Relaxed structures from a DFT study of Cd on B's site in BN (P63/mmc)

They can include metastable forms and reference structures, such as a clean host or a free molecule. Learned potentials proposed many of the starting structures, and made any amorphous part.

A periodic cell (B47CdN48, charge -3), relaxed in HSE06:
96
Lattice="3.7508 -6.4965 6.5286 -7.5016 0 6.5286 -5.001 -8.662 0" pbc="T T T"
B -1.296 -0.719 1.121
N -0.005 -1.443 1.286
N -5.021 -5.646 1.534
B -0.003 -2.866 1.499
N -2.507 -1.44 1.503
N -3.646 -8.026 1.566
B -2.498 -7.254 1.616
B -3.78 -5.037 1.605
N -3.742 -3.572 1.614
N -1.247 -3.603 1.587
B -2.497 -2.87 1.589
N -2.503 -5.777 1.669
B -1.265 -5.056 1.655
Cd -5.466 -7.479 2.607
B -6.217 -7.915 4.681
B -3.754 -12.277 4.896
N -5.005 -11.542 4.869
N -2.499 -11.544 4.907
B -2.504 -10.105 4.928
N -8.75 -9.379 4.917
N -1.247 -9.38 4.907
B -1.235 -7.935 4.944
N 0.011 -7.215 4.9
B 0.016 -5.76 4.893
N -1.25 -5.047 4.891
N 1.239 -5.037 4.923
B -6.245 -3.62 4.919
B -1.248 -3.603 4.892
N -4.997 -2.887 4.923
N -2.499 -2.884 4.935
B -4.998 -1.433 4.911
B -7.486 -10.093 4.951
B -5.015 -10.098 4.956
N -6.251 -9.395 4.991
N -3.75 -9.374 4.984
B -8.741 -7.923 4.961
N -7.513 -7.208 5.012
B -7.503 -5.789 4.997
B -2.49 -5.769 5
N -6.241 -5.058 5.009
B -3.744 -3.603 4.966
B -3.743 -7.926 5.123
N -2.481 -7.211 5.05
B -4.983 -5.779 5.139
N -3.737 -5.042 5.061
N -4.966 -7.2 5.249
B 2.482 -5.785 5.442
N -2.757 -14.578 7.008
B -3.778 -13.748 7.648
N -3.753 -12.269 7.81
B -2.483 -11.505 7.944
B -4.976 -11.555 8.023
N -9.959 -10.145 8.037
B -11.208 -9.393 7.952
N -0.013 -5.77 8.04
N -6.237 -12.268 8.126
N -4.986 -10.104 8.139
N -2.515 -10.051 8.058
B -8.73 -9.39 8.121
B -3.75 -9.355 8.144
B -1.248 -9.366 8.137
N -8.708 -7.95 8.147
B 0.001 -7.21 8.082
N -6.248 -3.6 8.142
B -4.982 -2.901 8.125
B -7.482 -11.55 8.172
N -7.477 -10.111 8.169
B -6.231 -9.381 8.18
N -6.232 -7.938 8.235
N -3.749 -7.917 8.244
N -1.25 -7.922 8.194
B -7.482 -7.219 8.192
B -4.997 -7.201 8.244
B -2.495 -7.206 8.238
N -7.497 -5.769 8.211
B -6.254 -5.04 8.223
B -1.241 -5.049 8.16
N -3.731 -3.616 8.202
N -4.999 -5.759 8.257
N -2.494 -5.766 8.254
B -3.744 -5.051 8.255
B -6.251 -12.272 11.446
N -7.498 -11.547 11.408
B -7.499 -10.11 11.394
B -4.996 -10.111 11.392
N -6.248 -9.391 11.36
N -3.742 -9.396 11.372
B -6.228 -7.939 11.4
B -3.754 -7.94 11.419
N -2.497 -7.216 11.445
B -7.515 -14.42 11.509
N -6.25 -13.708 11.46
B -8.75 -12.289 11.49
N -4.999 -11.548 11.454
N -4.991 -7.241 11.456
N -8.742 -13.706 11.573

A periodic cell (B47CdN48, net moment 1 μB), relaxed in HSE06:
96
Lattice="3.7508 -6.4965 6.5286 -7.5016 0 6.5286 -5.001 -8.662 0" pbc="T T T"
B -3.733 -5.049 1.489
N -3.752 -3.599 1.534
N -2.515 -1.452 1.515
B -1.257 -0.723 1.465
B -3.697 -9.392 1.618
B -2.454 -7.259 1.632
N -2.492 -5.784 1.587
B -1.252 -5.053 1.6
N -1.25 -3.607 1.581
B -2.5 -2.887 1.551
B 0.001 -2.875 1.591
N 0.007 -1.436 1.57
N -3.594 -8.022 1.8
Cd -5.131 -7.175 2.869
N 1.251 -5.054 4.843
B -3.748 -12.275 4.866
N -2.499 -11.551 4.863
N -5.001 -11.55 4.898
B -7.508 -10.111 4.944
B -2.493 -10.113 4.915
N -8.751 -9.386 4.918
N -1.248 -9.386 4.891
B -8.761 -7.944 4.945
B -1.241 -7.945 4.92
N 0.002 -7.22 4.867
B 0.004 -5.777 4.869
N -1.25 -5.055 4.905
B -6.253 -3.602 4.942
B -3.75 -3.604 4.948
B -1.249 -3.611 4.902
N -5 -2.89 4.92
N -2.5 -2.889 4.917
B -5.003 -1.444 4.9
B -4.998 -10.114 4.978
N -6.252 -9.388 5.016
N -3.747 -9.389 5.009
N -7.505 -7.219 5.023
N -2.494 -7.22 5.017
B -7.509 -5.772 4.999
B -2.492 -5.775 4.985
N -6.252 -5.051 5.024
N -3.748 -5.052 5.021
B -6.278 -7.957 5.105
B -3.721 -7.958 5.079
N -5.001 -7.219 5.111
B -5 -5.746 5.108
N -2.64 -14.471 7.89
B -3.814 -13.716 7.948
N -1.282 -12.117 7.928
N -3.787 -12.26 7.992
B -2.548 -11.511 7.961
N -0.054 -5.777 8.044
N -6.265 -12.273 8.137
B -5.02 -11.545 8.099
N -9.967 -10.144 8.057
N -7.49 -10.115 8.139
N -5.009 -10.102 8.149
N -2.526 -10.074 8.067
B -8.734 -9.395 8.092
B -3.768 -9.368 8.14
B -1.257 -9.38 8.085
N -8.694 -7.952 8.067
N -1.26 -7.941 8.129
B -7.478 -7.219 8.126
B -0.012 -7.22 8.07
B -1.28 -5.052 8.125
N -6.252 -3.609 8.146
B -4.989 -2.903 8.114
B -7.505 -11.554 8.15
B -6.251 -9.385 8.159
N -6.235 -7.941 8.159
N -3.757 -7.932 8.183
B -5 -7.211 8.192
B -2.505 -7.218 8.17
N -7.499 -5.774 8.155
N -5.009 -5.772 8.18
N -2.518 -5.779 8.177
B -3.758 -5.057 8.182
B -6.258 -5.046 8.17
N -3.747 -3.624 8.153
B -7.505 -14.438 11.4
N -8.75 -13.717 11.36
N -6.251 -13.717 11.42
B -8.749 -12.278 11.383
B -6.252 -12.275 11.415
N -7.499 -11.552 11.384
N -4.999 -11.552 11.441
B -7.498 -10.11 11.389
B -5 -10.107 11.411
N -6.248 -9.386 11.381
N -3.749 -9.386 11.415
B -6.247 -7.942 11.38
B -3.749 -7.939 11.395
N -4.999 -7.221 11.371
N -2.499 -7.22 11.399
B -4.997 -5.775 11.379

A periodic cell (B47CdN48, charge +1, net moment 2 μB), relaxed in DD-RSH-CAM:
96
Lattice="3.7508 -6.4965 6.5286 -7.5016 0 6.5286 -5.001 -8.662 0" pbc="T T T"
B -1.237 -5.051 1.71
N -1.247 -3.612 1.706
B -2.497 -2.89 1.734
B 0.004 -2.901 1.701
N -2.512 -1.456 1.746
B -3.733 -9.437 1.787
N -6.382 -8.009 1.763
N -3.609 -8.023 1.77
B -2.446 -7.208 1.796
N -2.486 -5.77 1.784
N -5.007 -5.624 1.768
B -3.721 -5.026 1.809
N -3.746 -3.593 1.755
N 0.002 -1.46 1.771
B -1.259 -0.76 1.798
B -3.759 -12.267 4.792
N -2.502 -11.546 4.76
B -2.503 -10.096 4.849
B -0.01 -5.777 4.848
N 1.247 -5.053 4.759
B -4.992 -1.452 4.849
N -4.999 -11.551 4.881
B -7.498 -10.108 4.918
B -5.001 -10.105 4.909
N -8.751 -9.384 4.88
N -6.25 -9.385 4.926
N -3.75 -9.384 4.904
N -1.251 -9.384 4.864
B -8.741 -7.944 4.851
B -6.247 -7.94 4.929
B -3.753 -7.938 4.932
B -1.253 -7.939 4.894
N -7.501 -7.218 4.901
N -2.5 -7.219 4.925
N 0 -7.218 4.863
B -7.5 -5.775 4.896
B -5 -5.778 4.939
B -2.502 -5.776 4.931
N -6.252 -5.053 4.919
N -3.75 -5.053 4.941
N -1.25 -5.054 4.908
B -6.251 -3.612 4.895
B -3.749 -3.611 4.929
B -1.251 -3.61 4.91
N -5.001 -2.888 4.902
N -2.499 -2.888 4.93
N -5.001 -7.219 4.957
Cd -1.241 -13.714 6.856
B -7.503 -11.55 8.142
B -6.251 -9.38 8.148
N -6.242 -7.939 8.143
N -3.754 -7.933 8.143
B -4.999 -7.215 8.128
N -5.004 -5.774 8.131
N -2.508 -5.776 8.144
B -3.754 -5.058 8.12
N -3.748 -3.619 8.142
N -6.258 -12.269 8.159
B -5.016 -11.54 8.198
N -9.982 -10.132 8.234
N -7.497 -10.109 8.155
N -5.006 -10.101 8.166
B -8.739 -9.391 8.207
B -3.764 -9.369 8.182
B -1.253 -9.375 8.242
N -8.72 -7.945 8.244
N -1.255 -7.938 8.195
B -7.481 -7.217 8.184
B -2.504 -7.218 8.153
B -0.009 -7.22 8.234
N -7.496 -5.776 8.182
N -0.03 -5.775 8.237
B -6.251 -5.054 8.15
B -1.268 -5.049 8.171
N -6.248 -3.615 8.175
B -4.994 -2.905 8.172
B -3.8 -13.7 8.306
N -3.769 -12.261 8.282
B -2.539 -11.512 8.315
N -2.516 -10.079 8.25
B -7.468 -14.456 11.184
N -8.752 -13.714 11.184
B -8.753 -12.233 11.185
B -5.035 -5.793 11.184
N -6.248 -13.716 11.287
B -6.244 -12.267 11.307
N -7.501 -11.546 11.277
B -3.751 -7.949 11.303
N -5.003 -7.221 11.274
N -2.497 -7.221 11.283
N -5.003 -11.549 11.385
B -7.503 -10.096 11.354
B -5.002 -10.106 11.383
N -6.252 -9.383 11.377
N -3.751 -9.382 11.383
B -6.26 -7.944 11.352

A periodic cell (B47CdN48, net moment 1 μB), relaxed in DD-RSH-CAM:
96
Lattice="3.7508 -6.4965 6.5286 -7.5016 0 6.5286 -5.001 -8.662 0" pbc="T T T"
B -1.231 -5.045 1.696
N -3.745 -3.596 1.737
N -1.241 -3.603 1.687
B -2.495 -2.885 1.718
B 0.006 -2.865 1.676
N -2.527 -1.464 1.74
N 0.005 -1.43 1.718
B -3.703 -9.382 1.765
N -6.394 -7.985 1.773
N -3.603 -7.988 1.802
B -2.436 -7.251 1.778
N -2.467 -5.776 1.766
N -5.007 -5.571 1.794
B -3.692 -5.032 1.809
B -1.285 -0.716 1.764
B -3.759 -12.267 4.802
N -2.502 -11.547 4.785
B -2.505 -10.096 4.849
B -8.741 -7.943 4.849
N 1.246 -5.053 4.773
N -5 -11.55 4.876
B -7.497 -10.107 4.903
B -5.001 -10.103 4.889
N -8.75 -9.384 4.877
N -6.25 -9.385 4.909
N -3.751 -9.383 4.893
N -1.251 -9.383 4.87
B -6.247 -7.939 4.897
B -3.754 -7.937 4.897
B -1.254 -7.938 4.888
N -7.501 -7.218 4.894
N -5.001 -7.217 4.932
N -2.5 -7.218 4.915
N 0 -7.218 4.867
B -7.5 -5.777 4.889
B -5.001 -5.779 4.92
B -2.502 -5.777 4.916
B -0.009 -5.777 4.85
N -6.252 -5.052 4.909
N -3.75 -5.053 4.926
N -1.25 -5.053 4.901
B -6.25 -3.611 4.892
B -3.749 -3.611 4.918
B -1.251 -3.61 4.9
N -5 -2.887 4.897
N -2.499 -2.888 4.918
B -4.993 -1.449 4.853
Cd -1.231 -13.772 6.949
B -7.5 -11.554 8.146
B -6.247 -9.386 8.148
N -6.23 -7.943 8.144
N -3.758 -7.938 8.14
B -4.998 -7.214 8.128
N -5.005 -5.772 8.134
N -2.523 -5.785 8.147
B -3.759 -5.059 8.127
B -6.251 -5.043 8.15
N -3.745 -3.622 8.148
N -6.264 -12.278 8.159
B -5.017 -11.553 8.192
N -9.966 -10.135 8.244
N -7.487 -10.116 8.158
N -5.007 -10.109 8.161
N -2.525 -10.087 8.236
B -8.728 -9.392 8.216
B -3.769 -9.374 8.172
B -1.259 -9.387 8.233
N -1.269 -7.952 8.192
N -8.683 -7.95 8.25
B -7.466 -7.218 8.186
B -2.51 -7.226 8.153
B -0.021 -7.231 8.233
N -7.486 -5.771 8.176
N -0.066 -5.79 8.241
B -1.282 -5.06 8.178
N -6.246 -3.604 8.169
B -4.988 -2.896 8.18
B -3.813 -13.75 8.283
N -3.785 -12.277 8.267
B -2.566 -11.524 8.315
B -7.472 -14.452 11.227
N -8.751 -13.713 11.235
B -8.753 -12.239 11.233
B -5.029 -5.789 11.226
N -6.247 -13.714 11.303
B -6.245 -12.268 11.326
N -7.501 -11.546 11.307
B -3.751 -7.947 11.32
N -5.003 -7.22 11.294
N -2.498 -7.221 11.3
N -5.002 -11.548 11.392
B -7.504 -10.097 11.368
B -5.002 -10.105 11.391
N -6.252 -9.382 11.386
N -3.752 -9.382 11.387
B -6.259 -7.942 11.364

A periodic cell (B47CdN48, charge -1), relaxed in DD-RSH-CAM:
96
Lattice="3.7508 -6.4965 6.5286 -7.5016 0 6.5286 -5.001 -8.662 0" pbc="T T T"
B -1.293 -0.727 1.407
N -2.53 -1.464 1.529
N 0.002 -1.448 1.528
B -3.696 -9.41 1.593
N -5.014 -5.599 1.556
B -1.264 -5.057 1.625
B -3.767 -5.015 1.587
N -3.746 -3.569 1.558
N -1.25 -3.61 1.591
B -2.506 -2.883 1.567
B -0.003 -2.876 1.575
B -2.461 -7.255 1.663
N -2.498 -5.777 1.655
N -3.573 -8.056 1.801
Cd -5.203 -7.263 2.767
B -3.746 -12.273 4.891
N -5 -11.547 4.907
N -2.498 -11.549 4.89
B -7.506 -10.108 4.941
B -2.493 -10.111 4.928
N -8.75 -9.383 4.921
N -1.246 -9.383 4.902
B -8.76 -7.94 4.948
B -1.241 -7.942 4.92
N 0.003 -7.218 4.878
B 0.006 -5.773 4.882
N -1.249 -5.051 4.906
N 1.251 -5.051 4.862
B -6.251 -3.602 4.934
B -3.75 -3.603 4.936
B -1.248 -3.609 4.907
N -4.999 -2.886 4.916
N -2.499 -2.886 4.917
B -5.003 -1.44 4.906
B -4.997 -10.111 4.972
N -6.251 -9.386 5.001
N -3.747 -9.386 4.992
B -3.725 -7.953 5.043
N -7.503 -7.217 5.007
N -2.494 -7.218 4.991
B -7.506 -5.77 4.987
B -2.494 -5.773 4.963
N -6.25 -5.05 5.002
N -3.747 -5.05 4.995
B -6.271 -7.952 5.076
N -5 -7.218 5.068
B -4.998 -5.749 5.059
N -2.646 -14.515 7.743
B -3.79 -13.745 7.907
N -3.763 -12.265 8.004
B -2.499 -11.493 8.02
N -9.957 -10.157 8.037
N -2.529 -10.046 8.047
N -0.056 -5.776 8.05
N -6.254 -12.272 8.123
B -7.494 -11.557 8.134
B -4.992 -11.555 8.088
N -7.482 -10.118 8.124
N -5.002 -10.102 8.127
B -8.728 -9.399 8.084
B -6.241 -9.388 8.14
B -3.764 -9.358 8.111
B -1.258 -9.364 8.087
N -8.692 -7.954 8.079
N -6.235 -7.941 8.144
N -1.27 -7.925 8.124
B -7.48 -7.22 8.127
B -0.017 -7.217 8.073
B -1.274 -5.052 8.121
N -6.25 -3.613 8.131
N -3.741 -3.624 8.138
B -4.986 -2.91 8.097
N -3.764 -7.92 8.157
B -5.003 -7.207 8.171
B -2.511 -7.209 8.154
N -7.499 -5.775 8.155
N -5.01 -5.769 8.166
N -2.52 -5.772 8.167
B -3.758 -5.056 8.168
B -6.261 -5.047 8.159
B -7.505 -14.433 11.426
N -8.748 -13.714 11.391
N -6.25 -13.714 11.437
B -8.748 -12.276 11.427
B -6.252 -12.271 11.438
N -7.498 -11.549 11.412
N -4.997 -11.549 11.449
B -7.497 -10.108 11.415
B -4.999 -10.105 11.422
N -6.247 -9.384 11.397
N -3.748 -9.384 11.418
B -6.245 -7.939 11.396
B -3.749 -7.937 11.41
N -4.998 -7.219 11.385
N -2.498 -7.217 11.413
B -4.995 -5.772 11.426

A periodic cell (B47CdN48, charge -2, net moment 1 μB), relaxed in DD-RSH-CAM:
96
Lattice="3.7508 -6.4965 6.5286 -7.5016 0 6.5286 -5.001 -8.662 0" pbc="T T T"
B -1.299 -0.739 1.119
N -0.003 -1.442 1.315
B -0.002 -2.87 1.503
N -2.511 -1.446 1.478
N -3.628 -8.036 1.618
B -2.488 -7.252 1.64
N -5.025 -5.624 1.636
B -1.264 -5.056 1.649
B -3.776 -5.028 1.642
N -3.743 -3.57 1.599
N -1.247 -3.604 1.58
B -2.5 -2.875 1.57
N -2.502 -5.776 1.683
Cd -5.407 -7.461 2.595
B -3.75 -12.279 4.936
N -5.003 -11.541 4.89
N -2.497 -11.545 4.945
B -2.495 -10.11 4.939
N -8.75 -9.379 4.931
N -1.245 -9.381 4.908
B -6.249 -7.937 4.915
B -1.234 -7.936 4.93
N 0.01 -7.215 4.92
B 0.017 -5.76 4.92
N -1.25 -5.046 4.889
B -6.248 -3.61 4.913
B -3.748 -3.602 4.932
B -1.248 -3.604 4.894
N -4.998 -2.885 4.912
N -2.5 -2.883 4.917
B -5.005 -1.434 4.923
B -7.499 -10.1 4.951
B -5.003 -10.105 4.965
N -6.251 -9.392 5.011
N -3.748 -9.378 4.98
B -8.754 -7.931 4.965
N -7.508 -7.21 5.021
N -2.487 -7.213 4.992
B -7.502 -5.776 4.984
B -2.491 -5.768 4.952
N -6.244 -5.054 4.984
N -3.743 -5.045 4.993
N 1.239 -5.037 4.988
B -3.732 -7.937 5.053
N -4.978 -7.205 5.127
B -4.989 -5.763 5.059
B 2.491 -5.78 5.484
N -2.73 -14.563 7.084
B -3.795 -13.743 7.648
N -3.75 -12.273 7.851
B -4.978 -11.555 8.033
B -2.487 -11.496 7.991
N -9.956 -10.15 8.034
N -2.519 -10.046 8.043
B -11.199 -9.4 7.981
B -0.004 -7.211 8.045
N -0.022 -5.77 8.012
N -6.239 -12.269 8.112
N -4.99 -10.103 8.125
B -8.727 -9.393 8.115
B -3.753 -9.353 8.117
B -1.25 -9.361 8.112
N -8.705 -7.95 8.138
N -1.254 -7.918 8.148
B -1.25 -5.048 8.13
N -6.248 -3.604 8.127
B -4.981 -2.905 8.109
B -7.485 -11.553 8.154
N -7.477 -10.114 8.155
B -6.233 -9.383 8.167
N -6.233 -7.938 8.201
N -3.753 -7.915 8.194
B -7.483 -7.219 8.179
B -4.998 -7.201 8.215
B -2.5 -7.205 8.189
N -7.498 -5.771 8.192
N -5.001 -5.762 8.212
N -2.5 -5.767 8.207
B -3.747 -5.053 8.213
B -6.255 -5.043 8.194
N -3.733 -3.619 8.172
N -7.496 -11.548 11.428
N -4.995 -11.549 11.444
B -7.496 -10.11 11.409
B -4.996 -10.107 11.404
N -6.246 -9.389 11.379
N -3.743 -9.392 11.393
B -6.228 -7.937 11.437
B -7.516 -14.421 11.532
N -6.248 -13.71 11.464
B -8.746 -12.289 11.521
B -6.25 -12.271 11.453
B -3.756 -7.937 11.457
N -4.992 -7.238 11.517
N -2.497 -7.215 11.471
N -8.738 -13.705 11.614

A periodic cell (B47CdN48, charge -3), relaxed in DD-RSH-CAM:
96
Lattice="3.7508 -6.4965 6.5286 -7.5016 0 6.5286 -5.001 -8.662 0" pbc="T T T"
B -1.298 -0.724 1.12
N -0.003 -1.442 1.296
N -3.639 -8.022 1.525
B -0.003 -2.865 1.499
N -2.51 -1.443 1.485
B -2.494 -7.253 1.592
N -2.5 -5.775 1.64
B -1.264 -5.056 1.636
B -3.779 -5.034 1.585
N -3.742 -3.571 1.603
N -1.246 -3.603 1.578
B -2.498 -2.872 1.575
Cd -5.432 -7.466 2.597
B -6.218 -7.918 4.674
B -3.754 -12.278 4.922
N -5.004 -11.543 4.893
N -2.5 -11.543 4.931
B -2.504 -10.104 4.94
N -8.751 -9.379 4.921
N -1.246 -9.38 4.919
B -1.235 -7.934 4.949
N 0.011 -7.215 4.917
B 0.016 -5.759 4.913
N -1.249 -5.047 4.901
B -6.245 -3.621 4.924
B -1.248 -3.603 4.905
N -4.997 -2.887 4.929
N -2.499 -2.886 4.94
B -4.999 -1.432 4.921
B -7.486 -10.094 4.953
B -5.016 -10.098 4.965
N -6.252 -9.398 4.991
N -3.75 -9.374 4.99
B -8.743 -7.923 4.958
N -7.515 -7.207 5.002
N -2.481 -7.211 5.041
B -7.503 -5.79 4.99
B -2.491 -5.769 4.993
N -6.241 -5.059 5.002
N -3.738 -5.043 5.048
N 1.238 -5.036 4.954
B -3.745 -3.604 4.964
B -3.743 -7.925 5.117
B -4.983 -5.781 5.129
N -4.965 -7.199 5.241
B 2.483 -5.784 5.467
N -2.748 -14.573 7.035
B -3.784 -13.747 7.646
N -3.752 -12.27 7.825
N -1.266 -12.138 8.04
B -4.976 -11.557 8.03
B -2.48 -11.504 7.95
N -9.96 -10.147 8.05
B -11.204 -9.39 7.951
N -0.02 -5.77 8.017
N -6.239 -12.269 8.12
N -4.988 -10.104 8.139
N -2.517 -10.051 8.066
B -8.729 -9.391 8.125
B -3.751 -9.356 8.142
B -1.249 -9.364 8.129
N -8.706 -7.95 8.143
B -0.002 -7.21 8.06
B -1.246 -5.049 8.14
N -6.249 -3.602 8.136
B -4.983 -2.901 8.126
B -7.484 -11.552 8.167
N -7.478 -10.113 8.17
B -6.232 -9.383 8.175
N -6.233 -7.939 8.225
N -3.751 -7.918 8.227
N -1.252 -7.92 8.172
B -7.482 -7.22 8.181
B -4.998 -7.203 8.226
B -2.499 -7.206 8.214
N -7.497 -5.771 8.195
N -5.001 -5.761 8.236
N -2.498 -5.767 8.227
B -3.747 -5.052 8.234
B -6.255 -5.042 8.206
N -3.733 -3.618 8.192
N -7.499 -11.546 11.424
B -7.499 -10.11 11.412
B -4.996 -10.111 11.409
N -6.248 -9.39 11.38
N -3.742 -9.396 11.392
B -6.228 -7.938 11.425
B -3.755 -7.94 11.443
B -7.517 -14.419 11.527
N -6.252 -13.708 11.466
B -8.75 -12.289 11.514
B -6.252 -12.271 11.456
N -4.999 -11.547 11.458
N -4.992 -7.243 11.486
N -2.498 -7.216 11.461
N -8.743 -13.706 11.593

A periodic cell (B47CdN48, net moment 1 μB), relaxed in DD-RSH-CAM:
96
Lattice="3.7508 -6.4965 6.5286 -7.5016 0 6.5286 -5.001 -8.662 0" pbc="T T T"
B -3.707 -9.379 1.544
B -2.441 -7.247 1.549
N -2.47 -5.773 1.534
B -3.693 -5.03 1.474
N -3.747 -3.595 1.545
N -2.529 -1.46 1.522
B -1.286 -0.713 1.474
N -3.602 -7.987 1.6
B -1.234 -5.041 1.58
N -1.245 -3.599 1.581
B -2.498 -2.881 1.557
B 0.004 -2.864 1.588
N 0.002 -1.428 1.554
Cd -5.075 -7.257 2.84
B -3.749 -12.275 4.89
N -2.5 -11.551 4.887
N -5.002 -11.549 4.916
B -2.493 -10.113 4.925
N -8.752 -9.385 4.926
N -1.248 -9.386 4.903
B -8.762 -7.944 4.946
B -1.24 -7.945 4.927
N 0.002 -7.22 4.884
B 0.004 -5.776 4.891
N -1.25 -5.053 4.915
N 1.25 -5.053 4.871
B -6.253 -3.601 4.939
B -3.751 -3.602 4.948
B -1.25 -3.61 4.917
N -5.001 -2.888 4.922
N -2.501 -2.887 4.925
B -5.005 -1.442 4.908
B -7.509 -10.109 4.951
B -5 -10.114 4.983
N -6.252 -9.386 5.017
N -3.748 -9.387 5.003
N -7.506 -7.218 5.017
N -2.494 -7.219 5.008
B -7.509 -5.772 4.988
B -2.492 -5.773 4.983
N -6.252 -5.051 5.006
N -3.748 -5.051 5.008
B -6.279 -7.955 5.091
B -3.721 -7.956 5.072
N -5 -7.218 5.078
B -5 -5.744 5.082
N -2.642 -14.476 7.931
B -3.818 -13.755 7.983
N -3.79 -12.278 8.012
N -1.259 -12.061 7.971
B -2.573 -11.523 7.978
N -6.269 -12.28 8.136
B -5.023 -11.556 8.102
N -9.97 -10.134 8.074
N -7.492 -10.116 8.144
N -5.011 -10.11 8.143
N -2.532 -10.087 8.076
B -8.733 -9.39 8.101
B -3.775 -9.373 8.137
B -1.263 -9.39 8.09
N -1.273 -7.956 8.126
N -8.686 -7.947 8.075
B -7.47 -7.216 8.127
B -0.026 -7.233 8.077
N -7.489 -5.77 8.142
N -0.07 -5.793 8.053
B -1.286 -5.062 8.121
N -6.248 -3.603 8.143
B -4.989 -2.896 8.125
B -7.505 -11.556 8.151
B -6.252 -9.388 8.155
N -6.231 -7.943 8.153
N -3.762 -7.936 8.166
B -5.001 -7.21 8.179
B -2.511 -7.224 8.158
N -5.007 -5.769 8.167
N -2.524 -5.785 8.164
B -3.758 -5.057 8.173
B -6.253 -5.041 8.161
N -3.747 -3.622 8.155
B -7.506 -14.437 11.421
N -8.751 -13.716 11.386
N -6.251 -13.717 11.427
B -8.75 -12.278 11.403
B -6.252 -12.276 11.423
N -7.499 -11.551 11.403
N -5 -11.551 11.442
B -7.498 -10.11 11.405
B -5 -10.106 11.419
N -6.249 -9.386 11.398
N -3.75 -9.385 11.422
B -6.247 -7.941 11.402
B -3.75 -7.938 11.412
N -5 -7.22 11.395
N -2.5 -7.22 11.414
B -4.997 -5.775 11.414

A periodic cell (B47CdN48, charge -1), relaxed in HSE06:
96
Lattice="3.7508 -6.4965 6.5286 -7.5016 0 6.5286 -5.001 -8.662 0" pbc="T T T"
N -5 -5.609 1.722
B -1.257 -5.05 1.728
N -1.249 -3.603 1.718
B 0 -2.872 1.688
N 0.007 -1.442 1.715
B -1.293 -0.731 1.655
B -3.699 -9.399 1.838
N -2.488 -5.773 1.821
B -3.76 -5.009 1.814
N -3.746 -3.566 1.822
B -2.505 -2.88 1.79
N -2.529 -1.463 1.806
B -2.456 -7.252 1.893
N -3.602 -8.028 2.055
B -3.758 -12.269 4.826
N -2.504 -11.547 4.798
B -8.744 -7.942 4.844
N 1.246 -5.053 4.792
N -5.002 -11.551 4.891
B -7.5 -10.106 4.905
B -5.003 -10.104 4.903
B -2.507 -10.099 4.875
N -8.753 -9.384 4.884
N -6.253 -9.384 4.911
N -3.753 -9.385 4.918
N -1.253 -9.383 4.898
B -6.248 -7.939 4.897
B -3.757 -7.937 4.896
B -1.257 -7.937 4.922
N -7.503 -7.217 4.881
N -5.005 -7.217 4.932
N -2.502 -7.217 4.944
N -0.002 -7.217 4.9
B -7.502 -5.775 4.878
B -5.004 -5.779 4.907
B -2.505 -5.776 4.932
B -0.007 -5.775 4.878
N -6.256 -5.052 4.908
N -3.753 -5.053 4.937
N -1.251 -5.053 4.927
B -6.254 -3.612 4.895
B -3.752 -3.612 4.924
B -1.252 -3.61 4.915
N -5.004 -2.888 4.911
N -2.502 -2.888 4.932
B -4.997 -1.449 4.863
Cd -1.008 -13.74 7.004
N -2.672 -14.543 7.917
B -3.783 -13.744 8.097
N -6.249 -12.273 8.143
N -3.752 -12.27 8.111
B -7.488 -11.554 8.136
B -4.984 -11.556 8.135
N -7.481 -10.114 8.15
N -4.999 -10.104 8.149
B -6.238 -9.385 8.143
N -6.236 -7.94 8.14
B -5.003 -7.208 8.134
N -5.009 -5.766 8.133
B -3.757 -5.056 8.132
N -3.736 -3.622 8.138
B -2.492 -11.508 8.207
N -9.96 -10.147 8.235
B -8.727 -9.394 8.22
B -3.76 -9.361 8.181
N -3.762 -7.921 8.159
N -1.269 -7.927 8.24
B -7.478 -7.216 8.187
B -2.51 -7.213 8.182
N -7.498 -5.771 8.188
N -2.518 -5.773 8.17
N -0.051 -5.778 8.247
B -1.268 -5.054 8.188
B -6.26 -5.044 8.154
N -6.247 -3.608 8.173
B -4.985 -2.905 8.169
N -2.525 -10.056 8.251
B -1.258 -9.367 8.283
N -8.693 -7.951 8.264
B -0.015 -7.219 8.273
B -7.482 -14.449 11.237
N -8.751 -13.714 11.233
N -6.248 -13.713 11.304
B -6.249 -12.266 11.325
B -8.757 -12.246 11.257
N -7.502 -11.544 11.309
B -3.755 -7.945 11.338
N -5.005 -7.22 11.31
N -2.5 -7.222 11.312
B -5.025 -5.785 11.268
N -5.005 -11.548 11.388
B -7.506 -10.098 11.388
B -5.005 -10.105 11.402
N -6.255 -9.382 11.408
N -3.755 -9.382 11.402
B -6.259 -7.94 11.389
